Monoclinic PtPdHg2 from first principles

PtPdHg2 was derived from PtPdCd2 (C2/m; itself made from PdAu by substitution) by replacing Cd by Hg.

Structure relaxed by PBE in the program VASP. Also run on that structure: r2SCAN (our DFT code). Relaxed separately: the machine-learned potential PET-OMAD-S.

Computing times, on virtual CPUs of a shared Intel Xeon (Granite Rapids) server
Method | k-points | One run
PBE (VASP) | 12×12×7 | not given
r2SCAN (our DFT code) | 12×12×7 | 84 s on 2 CPUs
PET-OMAD-S | n/a | under 1 s on 1 CPU
One run is the wall time to compute the 4-atom cell from scratch, at fixed geometry with those k-points, plus any analysis of its bands, orbitals and charges, which differs between methods.

The density of states is a broadened average over interpolated bands, and can be 20% or more from the value at the Fermi level itself. The Fermi velocity is from interpolated bands, which at times puts it 10 to 20% too low.

Property | PBE | PET-OMAD-S | r2SCAN
Formation energy (eV/atom) | 0.017 | −0.083 | n/a
Volume per atom (Å³) | 18.71 | 17.39 | n/a
Bulk modulus (GPa) | n/a | 141 | n/a
Density of states at E_F (states/eV per atom) | 0.41 | n/a | 0.37
Mean Fermi velocity (10⁵ m/s) | 6.9 | n/a | 7.6

It has no band gap in PBE, and the states at the Fermi level are mainly Pt d and Pd d.

At 0 K, PET-OMAD-S finds no imaginary vibration in a supercell of 32 atoms.

{"space_group": "C2/m (No. 12)", "abc_angstrom": [8.864, 3.105, 5.544], "angles": [90, 101.13, 90], "sites": [["Pd", "2c", 0, 0, 0.5], ["Hg", "4i", 0.2503, 0, 0.2511], ["Pt", "2b", 0, 0.5, 0]]}